Relaxed structures: RuNi4Si10

In RuNi4Si10, one Ni atom in 12 (site 2 of 2) was replaced by Co, Pd or Pt. All runs used one cell of 45 atoms, in which the atoms and the lattice relaxed.

RuNi4Si10 (C2/m), relaxed in r2SCAN:
{"group": "C2/m", "cell": {"a": 6.615, "b": 3.825, "c": 15.964, "beta": 97.83}, "sites": [["Ni", "4i", 0.0972, 0, 0.291], ["Ni", "4i", 0.1991, 0.5, 0.097], ["Ru", "2d", 0, 0.5, 0.5], ["Si", "4i", 0.0488, 0, 0.1462], ["Si", "4i", 0.0511, 0.5, 0.6538], ["Si", "4i", 0.1468, 0, 0.4406], ["Si", "4i", 0.1499, 0.5, 0.9502], ["Si", "4i", 0.2488, 0.5, 0.2458]]}

RuNi4Si10 (C2/m), relaxed in PBEsol:
{"group": "C2/m", "cell": {"a": 6.617, "b": 3.831, "c": 15.955, "beta": 97.72}, "sites": [["Ni", "4i", 0.0977, 0, 0.2914], ["Ni", "4i", 0.1993, 0.5, 0.0973], ["Ru", "2d", 0, 0.5, 0.5], ["Si", "4i", 0.049, 0, 0.1463], ["Si", "4i", 0.0507, 0.5, 0.6538], ["Si", "4i", 0.1471, 0, 0.4413], ["Si", "4i", 0.1498, 0.5, 0.9502], ["Si", "4i", 0.2493, 0.5, 0.2462]]}

RuNi4Si10 (C2/m), relaxed in HSE06:
{"group": "C2/m", "cell": {"a": 6.602, "b": 3.816, "c": 15.93, "beta": 97.83}, "sites": [["Ni", "4i", 0.0973, 0, 0.2906], ["Ni", "4i", 0.1991, 0.5, 0.0968], ["Ru", "2d", 0, 0.5, 0.5], ["Si", "4i", 0.0487, 0, 0.1463], ["Si", "4i", 0.0507, 0.5, 0.6531], ["Si", "4i", 0.1471, 0, 0.4413], ["Si", "4i", 0.1497, 0.5, 0.95], ["Si", "4i", 0.2493, 0.5, 0.2463]]}

RuNi4Si10 (C2/m), relaxed in HSE03:
{"group": "C2/m", "cell": {"a": 6.607, "b": 3.826, "c": 15.943, "beta": 97.73}, "sites": [["Ni", "4i", 0.0976, 0, 0.2909], ["Ni", "4i", 0.1993, 0.5, 0.097], ["Ru", "2d", 0, 0.5, 0.5], ["Si", "4i", 0.049, 0, 0.1462], ["Si", "4i", 0.0504, 0.5, 0.6532], ["Si", "4i", 0.147, 0, 0.4413], ["Si", "4i", 0.1498, 0.5, 0.95], ["Si", "4i", 0.2493, 0.5, 0.2463]]}

Co substituting for Ni (site 2 of 2) in RuNi4Si10 (C2/m), 1 in 12, relaxed in r2SCAN:
45
Lattice="5.7171 3.3048 0.0049 0.0035 6.6036 -0.0049 -1.8842 1.0878 15.8149" pbc="T T T"
Si 0.007 2.198 0.781
Si 1.908 5.501 0.781
Si 3.817 8.808 0.781
Ni 0.002 4.399 1.527
Ni 3.816 4.406 1.532
Ni 1.915 7.702 1.532
Si 1.91 3.302 2.311
Si 0.006 6.601 2.307
Si 3.819 6.603 2.317
Si 0.01 4.396 3.886
Si 3.822 4.401 3.891
Si 1.92 7.699 3.891
Ni 1.916 3.301 4.595
Ni 0.01 6.597 4.59
Ni 3.826 6.598 4.602
Si 0.014 2.194 5.478
Si 1.918 5.502 5.477
Si 3.821 8.799 5.477
Si 1.917 3.31 6.975
Si 0.003 6.592 6.97
Si 3.835 6.594 6.986
Ru 0.028 2.186 7.901
Ru 1.915 5.511 7.901
Ru 3.812 8.797 7.901
Si 0.01 4.395 8.857
Si 3.823 4.401 8.862
Si 1.923 7.697 8.913
Si 0.029 2.185 10.354
Si 1.919 5.515 10.354
Si 3.811 8.792 10.354
Ni 0.013 4.395 11.209
Ni 3.824 4.398 11.214
Co 1.922 7.698 11.228
Si 1.918 3.278 11.914
Si 0.031 6.606 11.91
Si 3.81 6.608 11.915
Si 0.018 4.393 13.479
Si 3.828 4.395 13.484
Si 1.925 7.696 13.477
Ni 1.923 3.302 14.289
Ni 0.012 6.591 14.284
Ni 3.838 6.592 14.289
Si 0.024 2.188 15.023
Si 1.925 5.502 15.02
Si 3.825 8.794 15.02

Co substituting for Ni (site 2 of 2) in RuNi4Si10 (C2/m), 1 in 12, relaxed in PBEsol:
45
Lattice="5.7243 3.3091 0.0047 0.0036 6.6119 -0.0047 -1.8872 1.0896 15.8071" pbc="T T T"
Si 0.005 2.202 0.782
Si 1.911 5.509 0.782
Si 3.822 8.819 0.782
Ni 0.003 4.405 1.529
Ni 3.82 4.411 1.534
Ni 1.917 7.712 1.531
Si 1.913 3.306 2.312
Si 0.007 6.61 2.307
Si 3.822 6.612 2.314
Si 0.009 4.403 3.89
Si 3.825 4.407 3.894
Si 1.92 7.71 3.892
Ni 1.917 3.304 4.601
Ni 0.01 6.607 4.597
Ni 3.828 6.609 4.603
Si 0.012 2.198 5.474
Si 1.919 5.507 5.474
Si 3.827 8.812 5.474
Si 1.919 3.304 6.987
Si 0.012 6.605 6.982
Si 3.831 6.607 6.982
Ru 0.014 2.197 7.9
Ru 1.923 5.511 7.899
Ru 3.826 8.807 7.899
Si 0.014 4.403 8.85
Si 3.828 4.402 8.855
Si 1.92 7.71 8.883
Si 0.028 2.189 10.351
Si 1.922 5.522 10.351
Si 3.816 8.802 10.351
Ni 0.015 4.401 11.2
Ni 3.829 4.402 11.205
Co 1.924 7.708 11.212
Si 1.922 3.282 11.903
Si 0.032 6.614 11.898
Si 3.816 6.616 11.902
Si 0.018 4.399 13.474
Si 3.833 4.401 13.478
Si 1.927 7.706 13.467
Ni 1.925 3.305 14.277
Ni 0.013 6.599 14.272
Ni 3.841 6.601 14.276
Si 0.024 2.191 15.012
Si 1.927 5.509 15.011
Si 3.83 8.805 15.011

Co substituting for Ni (site 2 of 2) in RuNi4Si10 (C2/m), 1 in 12, relaxed in HSE06:
45
Lattice="5.7035 3.2942 0.006 0.0011 6.5865 -0.006 -1.8761 1.0832 15.7813" pbc="T T T"
Si 0.009 2.19 0.781
Si 1.903 5.485 0.781
Si 3.807 8.784 0.781
Ni 0 4.387 1.52
Ni 3.806 4.394 1.526
Ni 1.91 7.68 1.529
Si 1.905 3.294 2.306
Si 0.002 6.584 2.3
Si 3.808 6.584 2.314
Si 0.011 4.383 3.882
Si 3.815 4.387 3.888
Si 1.917 7.676 3.891
Ni 1.913 3.292 4.579
Ni 0.008 6.577 4.573
Ni 3.82 6.577 4.591
Si 0.017 2.186 5.474
Si 1.913 5.489 5.473
Si 3.81 8.773 5.473
Si 1.915 3.307 6.967
Si -0.004 6.568 6.961
Si 3.834 6.569 6.987
Ru 0.041 2.172 7.883
Ru 1.907 5.502 7.882
Ru 3.795 8.771 7.882
Si 0.007 4.381 8.826
Si 3.814 4.391 8.832
Si 1.921 7.674 8.904
Si 0.032 2.178 10.324
Si 1.915 5.497 10.324
Si 3.803 8.767 10.324
Ni 0.013 4.382 11.184
Ni 3.816 4.385 11.19
Co 1.918 7.676 11.213
Si 1.914 3.268 11.884
Si 0.029 6.588 11.878
Si 3.801 6.588 11.885
Si 0.021 4.38 13.446
Si 3.822 4.38 13.452
Si 1.923 7.673 13.451
Ni 1.92 3.293 14.262
Ni 0.011 6.571 14.256
Ni 3.833 6.57 14.263
Si 0.027 2.18 14.989
Si 1.921 5.487 14.985
Si 3.815 8.767 14.985

Co substituting for Ni (site 2 of 2) in RuNi4Si10 (C2/m), 1 in 12, relaxed in HSE03:
45
Lattice="5.712 3.3029 0.0069 0.0043 6.5982 -0.0069 -1.8741 1.082 15.7957" pbc="T T T"
Si 0.009 2.195 0.781
Si 1.908 5.496 0.781
Si 3.816 8.801 0.781
Ni 0.004 4.394 1.522
Ni 3.814 4.403 1.529
Ni 1.917 7.694 1.528
Si 1.91 3.299 2.308
Si 0.008 6.595 2.301
Si 3.817 6.597 2.315
Si 0.014 4.391 3.887
Si 3.822 4.396 3.894
Si 1.923 7.691 3.892
Ni 1.919 3.296 4.587
Ni 0.015 6.589 4.58
Ni 3.827 6.591 4.596
Si 0.018 2.19 5.479
Si 1.921 5.496 5.478
Si 3.823 8.79 5.478
Si 1.92 3.304 6.978
Si 0.008 6.584 6.971
Si 3.835 6.587 6.991
Ru 0.033 2.181 7.891
Ru 1.917 5.503 7.89
Ru 3.814 8.789 7.89
Si 0.014 4.388 8.839
Si 3.824 4.397 8.845
Si 1.927 7.688 8.896
Si 0.034 2.18 10.334
Si 1.922 5.508 10.333
Si 3.812 8.783 10.333
Ni 0.018 4.389 11.195
Ni 3.826 4.393 11.202
Co 1.926 7.689 11.217
Si 1.922 3.273 11.895
Si 0.037 6.598 11.888
Si 3.812 6.6 11.895
Si 0.025 4.386 13.46
Si 3.831 4.388 13.467
Si 1.931 7.686 13.461
Ni 1.927 3.297 14.274
Ni 0.018 6.581 14.267
Ni 3.843 6.582 14.274
Si 0.032 2.182 15.002
Si 1.93 5.495 14.999
Si 3.828 8.782 14.999

Pd substituting for Ni (site 2 of 2) in RuNi4Si10 (C2/m), 1 in 12, relaxed in r2SCAN:
45
Lattice="5.7623 3.3338 0.0051 0.006 6.6572 -0.0051 -1.8977 1.0956 15.8841" pbc="T T T"
Si 0.009 2.215 0.815
Si 1.921 5.544 0.814
Si 3.851 8.886 0.814
Ni 1.936 7.763 1.546
Ni 0 4.433 1.558
Ni 3.846 4.448 1.563
Si 1.926 3.325 2.322
Si 0.012 6.657 2.316
Si 3.846 6.66 2.331
Si 0.009 4.432 3.911
Si 3.851 4.44 3.916
Si 1.937 7.763 3.899
Ni 1.931 3.316 4.612
Ni 0.022 6.657 4.607
Ni 3.846 6.66 4.623
Si 0.004 2.218 5.478
Si 1.934 5.535 5.478
Si 3.865 8.879 5.478
Si 1.932 3.291 6.98
Si 0.045 6.669 6.975
Si 3.826 6.672 6.987
Ru -0.02 2.232 7.905
Ru 1.933 5.502 7.906
Ru 3.893 8.896 7.906
Si 1.939 7.761 8.717
Si 0.014 4.43 8.88
Si 3.856 4.437 8.885
Si -0.06 2.255 10.335
Si 1.935 5.456 10.337
Si 3.933 8.917 10.337
Ni 0.016 4.429 11.262
Ni 3.857 4.436 11.267
Pd 1.939 7.761 11.256
Si 1.938 3.414 12.023
Si -0.059 6.602 12.018
Si 3.938 6.607 12.026
Si 0.021 4.427 13.571
Si 3.862 4.432 13.576
Si 1.945 7.758 13.674
Ni 1.943 3.341 14.377
Ni 0.007 6.635 14.372
Ni 3.88 6.641 14.379
Si 0.027 2.205 15.117
Si 1.944 5.545 15.122
Si 3.861 8.866 15.122

Pd substituting for Ni (site 2 of 2) in RuNi4Si10 (C2/m), 1 in 12, relaxed in PBEsol:
45
Lattice="5.7658 3.3401 0.0062 0.0098 6.6634 -0.0062 -1.8931 1.093 15.8707" pbc="T T T"
Si 0.009 2.218 0.815
Si 1.925 5.551 0.813
Si 3.856 8.896 0.813
Ni 1.941 7.771 1.548
Ni 0.003 4.437 1.559
Ni 3.85 4.453 1.565
Si 1.93 3.329 2.32
Si 0.017 6.662 2.314
Si 3.853 6.667 2.329
Si 0.012 4.436 3.91
Si 3.855 4.446 3.917
Si 1.942 7.771 3.901
Ni 1.935 3.321 4.615
Ni 0.027 6.662 4.609
Ni 3.853 6.667 4.625
Si 0.008 2.218 5.472
Si 1.939 5.54 5.472
Si 3.872 8.888 5.472
Si 1.936 3.297 6.986
Si 0.047 6.673 6.979
Si 3.834 6.678 6.99
Ru -0.016 2.232 7.899
Ru 1.94 5.511 7.9
Ru 3.898 8.903 7.9
Si 1.946 7.768 8.709
Si 0.02 4.433 8.858
Si 3.862 4.441 8.864
Si -0.055 2.255 10.328
Si 1.941 5.463 10.331
Si 3.94 8.926 10.331
Ni 0.022 4.432 11.246
Pd 1.947 7.768 11.239
Ni 3.864 4.44 11.252
Si 1.945 3.414 12.009
Si -0.049 6.607 12.002
Si 3.945 6.614 12.011
Si 0.027 4.43 13.56
Si 3.868 4.437 13.566
Si 1.953 7.764 13.659
Ni 1.949 3.342 14.362
Ni 0.015 6.639 14.356
Ni 3.889 6.647 14.364
Si 0.033 2.204 15.103
Si 1.952 5.548 15.108
Si 3.873 8.873 15.108

Pd substituting for Ni (site 2 of 2) in RuNi4Si10 (C2/m), 1 in 12, relaxed in HSE06:
45
Lattice="5.749 3.329 0.0063 0.0085 6.6432 -0.0063 -1.8876 1.0898 15.8526" pbc="T T T"
Si 0.011 2.209 0.816
Si 1.918 5.532 0.815
Si 3.845 8.869 0.815
Ni 1.937 7.746 1.54
Ni 0.001 4.422 1.552
Ni 3.839 4.441 1.559
Si 1.924 3.318 2.317
Si 0.016 6.642 2.311
Si 3.841 6.647 2.329
Si 0.012 4.421 3.91
Si 3.845 4.432 3.916
Si 1.938 7.745 3.898
Ni 1.93 3.308 4.596
Ni 0.028 6.641 4.59
Ni 3.842 6.646 4.61
Si 0.008 2.211 5.477
Si 1.934 5.523 5.477
Si 3.86 8.86 5.477
Si 1.93 3.286 6.977
Si 0.047 6.653 6.97
Si 3.821 6.658 6.984
Ru -0.016 2.225 7.888
Ru 1.933 5.491 7.889
Ru 3.887 8.877 7.889
Si 1.94 7.744 8.703
Si 0.018 4.419 8.849
Si 3.851 4.428 8.855
Si -0.052 2.246 10.303
Si 1.934 5.451 10.304
Si 3.923 8.896 10.304
Ni 0.019 4.419 11.239
Ni 3.851 4.427 11.246
Pd 1.939 7.745 11.25
Si 1.936 3.409 11.993
Si -0.056 6.586 11.986
Si 3.935 6.593 11.996
Si 0.027 4.416 13.538
Si 3.857 4.422 13.544
Si 1.947 7.74 13.651
Ni 0.011 6.616 14.348
Ni 1.944 3.336 14.354
Ni 3.88 6.624 14.356
Si 0.034 2.197 15.084
Si 1.946 5.533 15.09
Si 3.858 8.845 15.09

Pd substituting for Ni (site 2 of 2) in RuNi4Si10 (C2/m), 1 in 12, relaxed in HSE03:
45
Lattice="5.7581 3.3381 0.0086 0.0119 6.6557 -0.0086 -1.8797 1.0852 15.8675" pbc="T T T"
Si 0.013 2.213 0.816
Si 1.924 5.543 0.815
Si 3.855 8.888 0.815
Ni 1.945 7.761 1.543
Ni 0.005 4.429 1.554
Ni 3.848 4.45 1.563
Si 1.931 3.324 2.319
Si 0.022 6.653 2.31
Si 3.852 6.66 2.33
Si 0.018 4.428 3.912
Si 3.856 4.44 3.921
Si 1.947 7.759 3.901
Ni 1.938 3.314 4.605
Ni 0.034 6.651 4.596
Ni 3.854 6.658 4.618
Si 0.014 2.213 5.48
Si 1.943 5.532 5.481
Si 3.874 8.876 5.481
Si 1.938 3.292 6.984
Si 0.054 6.663 6.976
Si 3.835 6.669 6.991
Ru -0.009 2.226 7.895
Ru 1.943 5.502 7.897
Ru 3.9 8.892 7.897
Si 1.951 7.757 8.71
Si 0.026 4.424 8.855
Si 3.863 4.435 8.864
Si -0.047 2.248 10.313
Si 1.944 5.458 10.316
Si 3.939 8.912 10.316
Ni 0.028 4.423 11.246
Ni 3.864 4.434 11.255
Pd 1.952 7.757 11.256
Si 1.948 3.412 12.005
Si -0.046 6.594 11.996
Si 3.95 6.603 12.009
Si 0.036 4.42 13.552
Si 3.872 4.428 13.56
Si 1.961 7.751 13.664
Ni 1.956 3.338 14.366
Ni 0.022 6.624 14.357
Ni 3.897 6.633 14.368
Si 0.044 2.195 15.1
Si 1.96 5.539 15.105
Si 3.877 8.858 15.105

Pt substituting for Ni (site 2 of 2) in RuNi4Si10 (C2/m), 1 in 12, relaxed in r2SCAN:
45
Lattice="5.7622 3.3318 0.004 0.0043 6.6561 -0.004 -1.9026 1.0984 15.8963" pbc="T T T"
Si 0.009 2.214 0.818
Si 1.918 5.542 0.817
Si 3.848 8.885 0.817
Ni 1.935 7.761 1.55
Ni -0.004 4.432 1.562
Ni 3.845 4.448 1.566
Si 1.924 3.325 2.322
Si 0.009 6.656 2.318
Si 3.844 6.659 2.334
Si 0.006 4.432 3.914
Si 3.849 4.44 3.918
Si 1.934 7.761 3.902
Ni 1.929 3.316 4.612
Ni 0.02 6.657 4.608
Ni 3.843 6.66 4.626
Si 0.001 2.219 5.478
Si 1.931 5.534 5.478
Si 3.861 8.878 5.478
Si 1.93 3.287 6.983
Si 0.044 6.67 6.979
Si 3.82 6.673 6.992
Ru -0.024 2.233 7.906
Ru 1.929 5.499 7.907
Ru 3.891 8.897 7.907
Si 1.936 7.761 8.721
Si 0.01 4.43 8.887
Si 3.853 4.438 8.891
Si -0.067 2.258 10.336
Si 1.932 5.45 10.338
Si 3.935 8.919 10.338
Ni 0.013 4.43 11.268
Ni 3.854 4.435 11.272
Pt 1.936 7.761 11.275
Si 1.934 3.427 12.037
Si -0.075 6.597 12.033
Si 3.945 6.6 12.04
Si 0.016 4.429 13.578
Si 3.857 4.432 13.582
Si 1.939 7.758 13.701
Ni 1.938 3.347 14.392
Ni -0.003 6.633 14.388
Ni 3.879 6.638 14.394
Si 0.023 2.206 15.131
Si 1.938 5.548 15.137
Si 3.853 8.865 15.137

Pt substituting for Ni (site 2 of 2) in RuNi4Si10 (C2/m), 1 in 12, relaxed in PBEsol:
45
Lattice="5.7661 3.3389 0.0057 0.0085 6.663 -0.0057 -1.8957 1.0945 15.8831" pbc="T T T"
Si 0.009 2.217 0.818
Si 1.922 5.549 0.817
Si 3.855 8.896 0.817
Ni 0 4.436 1.562
Ni 3.849 4.454 1.568
Ni 1.941 7.77 1.552
Si 1.929 3.329 2.321
Si 0.015 6.662 2.315
Si 3.852 6.667 2.332
Si 0.01 4.436 3.914
Si 3.854 4.446 3.919
Si 1.94 7.77 3.904
Ni 1.934 3.32 4.615
Ni 0.025 6.662 4.609
Ni 3.851 6.667 4.627
Si 0.007 2.219 5.472
Si 1.938 5.54 5.472
Si 3.871 8.888 5.472
Si 1.935 3.294 6.988
Si 0.048 6.675 6.982
Si 3.83 6.679 6.994
Ru -0.019 2.233 7.9
Ru 1.938 5.507 7.9
Ru 3.899 8.904 7.9
Si 1.944 7.768 8.712
Si 0.018 4.433 8.864
Si 3.861 4.441 8.87
Si -0.063 2.259 10.329
Si 1.94 5.455 10.331
Si 3.945 8.928 10.331
Ni 0.02 4.432 11.252
Ni 3.863 4.439 11.258
Pt 1.946 7.767 11.258
Si 1.943 3.427 12.025
Si -0.063 6.601 12.019
Si 3.955 6.607 12.027
Si 0.024 4.43 13.567
Si 3.866 4.437 13.573
Si 1.95 7.765 13.688
Ni 1.947 3.348 14.378
Ni 0.007 6.637 14.373
Ni 3.891 6.644 14.379
Si 0.032 2.204 15.119
Si 1.949 5.55 15.124
Si 3.868 8.872 15.124

Pt substituting for Ni (site 2 of 2) in RuNi4Si10 (C2/m), 1 in 12, relaxed in HSE06:
45
Lattice="5.7488 3.3238 0.0038 0.0041 6.6405 -0.0038 -1.8993 1.0966 15.8669" pbc="T T T"
Si 0.01 2.208 0.82
Si 1.912 5.528 0.819
Si 3.839 8.866 0.819
Ni 1.932 7.741 1.545
Ni -0.006 4.42 1.557
Ni 3.835 4.44 1.561
Si 1.92 3.317 2.318
Si 0.009 6.641 2.314
Si 3.835 6.643 2.333
Si 0.005 4.421 3.915
Si 3.841 4.43 3.919
Si 1.931 7.742 3.903
Ni 1.925 3.307 4.596
Ni 0.02 6.642 4.592
Ni 3.834 6.644 4.613
Si 0.002 2.213 5.479
Si 1.926 5.522 5.478
Si 3.852 8.857 5.478
Si 1.924 3.281 6.979
Si 0.042 6.655 6.976
Si 3.811 6.657 6.991
Ru -0.023 2.228 7.89
Ru 1.923 5.487 7.889
Ru 3.88 8.877 7.889
Si 1.931 7.742 8.707
Si 0.008 4.419 8.858
Si 3.843 4.428 8.862
Si -0.063 2.251 10.305
Si 1.926 5.444 10.305
Si 3.919 8.895 10.305
Ni 0.011 4.421 11.246
Ni 3.844 4.426 11.249
Pt 1.93 7.743 11.271
Si 1.928 3.424 12.008
Si -0.08 6.58 12.005
Si 3.938 6.584 12.011
Si 0.015 4.419 13.545
Si 3.847 4.423 13.549
Si 1.934 7.741 13.681
Ni 1.932 3.345 14.372
Ni -0.009 6.616 14.368
Ni 3.872 6.621 14.373
Si 0.024 2.201 15.1
Si 1.932 5.537 15.106
Si 3.841 8.844 15.106

Pt substituting for Ni (site 2 of 2) in RuNi4Si10 (C2/m), 1 in 12, relaxed in HSE03:
45
Lattice="5.7578 3.3339 0.0065 0.0084 6.6533 -0.0065 -1.8896 1.091 15.881" pbc="T T T"
Si 0.012 2.212 0.82
Si 1.919 5.54 0.819
Si 3.85 8.885 0.819
Ni 1.941 7.757 1.548
Ni -0.001 4.428 1.559
Ni 3.844 4.45 1.565
Si 1.927 3.324 2.32
Si 0.015 6.652 2.313
Si 3.846 6.657 2.335
Si 0.012 4.427 3.917
Si 3.851 4.439 3.923
Si 1.941 7.757 3.907
Ni 1.933 3.313 4.604
Ni 0.028 6.651 4.598
Ni 3.847 6.656 4.621
Si 0.009 2.214 5.481
Si 1.937 5.531 5.482
Si 3.867 8.873 5.482
Si 1.934 3.288 6.987
Si 0.05 6.664 6.981
Si 3.827 6.668 6.997
Ru -0.014 2.228 7.896
Ru 1.935 5.498 7.897
Ru 3.895 8.891 7.897
Si 1.944 7.755 8.715
Si 0.018 4.424 8.863
Si 3.857 4.435 8.869
Si -0.056 2.252 10.315
Si 1.938 5.451 10.317
Si 3.936 8.912 10.317
Ni 0.021 4.425 11.252
Ni 3.858 4.432 11.259
Pt 1.944 7.755 11.276
Si 1.941 3.427 12.021
Si -0.067 6.588 12.014
Si 3.954 6.594 12.023
Si 0.026 4.422 13.558
Si 3.863 4.429 13.564
Si 1.95 7.752 13.693
Ni 1.946 3.347 14.383
Ni 0.005 6.623 14.377
Ni 3.891 6.631 14.384
Si 0.036 2.199 15.115
Si 1.949 5.544 15.121
Si 3.862 8.857 15.121
